Hexagonal TbLa2Mn9Pb6 from first principles

The starting structure is that of LaCo3Ga2 (Cmmm), with the La on one of its sites replaced by Tb, Co replaced by Mn, and Ga replaced by Pb.

VASP relaxed the atoms and the lattice in PBE, with PBE PAW potentials (Mn_pv, La, Tb_3, Pb_d), a 520 eV cutoff, Gaussian smearing of 0.1 eV and 3×3×6 k-points along the computed cell's own vectors. The spins are collinear and spin–orbit coupling is left out, so no moment has an orbital part. An atom's moment is the part within a sphere round it, so the atoms' moments needn't add up to the cell's. In a test, such moments on V to Ni lay typically 0.2 to 0.4 μB from measured ordered moments. In a test, a search of spin orders like the one below ended with antiparallel spins for three in four known antiferromagnets, and with parallel ones for seven in eight ferromagnets.

Computing times, on virtual CPUs of a shared Intel Xeon server
Method | k-points | Work | Runs | Total CPU time
PBE (VASP) | 3×3×6 | 1 cell of 18 atoms, relaxed | 10 | 9.9 h
A total includes any relaxation, mostly from another method's geometry, and further runs for band edges, spin states, other properties or references, whose cells and meshes can differ.

A machine-learned potential finds that the relaxed structure, once disturbed, distorts and gains about 45 meV per atom or more. The 4f electrons of Tb are frozen in the core, as in Tb³⁺, so no computed moment includes theirs. By Hund's rules the free ion has 9 μB, from spin and orbit together, and a crystal's field can lower that. The PBE formation energy is against the pure elements, each relaxed by the same method, and has no fitted corrections. In a test on known compounds, such values lay typically 0.05 eV per atom from measured enthalpies, and over 0.18 in one case of ten.

The crystal is hexagonal, P6/mmm (No. 191), with a = 10.100 Å, c = 4.548 Å. These and the sites are of the conventional cell, and the computed one has 18 atoms.

Element | Site | Position | Spin moment in PBE, without the 4f electrons of Tb (μB)
Mn | 3f | 0, 1/2, 0 | −3.63
Mn | 6l | 0.1828, 0.3657, 0 | 3.32
La | 2d | 1/3, 2/3, 1/2 | 0.01
Tb | 1a | 0, 0, 0 | −0.33
Pb | 6k | 0, 0.3143, 1/2 | −0.05

Property | Method and value
Net spin moment of the 18-atom cell, without the 4f electrons of Tb | PBE gives 8.63 μB
Formation energy | PBE gives 0.239 eV/atom
Volume | PBE gives 22.32 Å³ per atom

In PBE the state given has antiparallel spins that don't cancel, and no gap or one of under 0.1 eV. Its spins started with sizes of 4 μB on Mn. The crystal was first relaxed from a start with parallel spins, and two other patterns of signs were then tried at that geometry. The lower lay 97 meV per atom of Mn below the first state, so it was relaxed in its turn and is the one given. The first had parallel spins, with a net moment of 27.97 μB for this cell. An order that wasn't tried may lie lower. The relaxation kept the symmetry of the atoms and their starting spins. Any distortions of under 0.02 Å were then averaged out. The crystal started in the space group Cmmm and ended in P6/mmm. That change may belong to this one state at 0 K, and need not be seen in a sample.

As the formation energy is positive, the crystal is unstable against its elements in this method.